Crystal record: Ag4BaN2 (I41/amd)

Ag4BaN2 was modelled from Li4BaN2 (C2/c; itself made from Li4SrN2 by substitution) by replacing Li by Ag.

Structure relaxed by PBE in the program VASP. Also run on that structure: SCAN (VASP). Relaxed separately: the machine-learned potential PET-MAD-S 1.6.

Computing times, on virtual CPUs of a shared server
Method | k-points | One run
PBE (VASP) | 7×7×7 | 3.1 min on 6 CPUs
SCAN (VASP) | 7×7×7 | 13 min on 12 CPUs
PET-MAD-S 1.6 | n/a | under 1 s on 1 CPU
One run is the wall time to compute the 14-atom cell from scratch, at fixed geometry with those k-points, plus any analysis of its bands, orbitals and charges, which differs between methods.

The density of states is a broadened average over interpolated bands, and can be 20% or more from the value at the Fermi level itself.

Tetragonal, I41/amd (No. 141, origin choice 1), with a = 4.103 Å, c = 32.774 Å
Ag 8e (0, 0, 0.0968), 8e (0, 0, 0.4278)
N 8e (0, 0, 0.1918)
Ba 4a (0, 0, 0)

At 0 K, PET-MAD-S 1.6 finds a vibration that is very soft or unstable. In PBE it is unstable against its elements.

Property | PBE | PET-MAD-S 1.6 | SCAN
Formation energy (eV/atom) | 0.345 | 0.273 | n/a
Volume per atom (Å³) | 19.70 | 18.97 | n/a
Density of states within 0.4 eV of E_F (states/eV per atom) | 0.17 | n/a | 0.12

It has no band gap in PBE, and the states at the Fermi level are mainly N p and Ag d.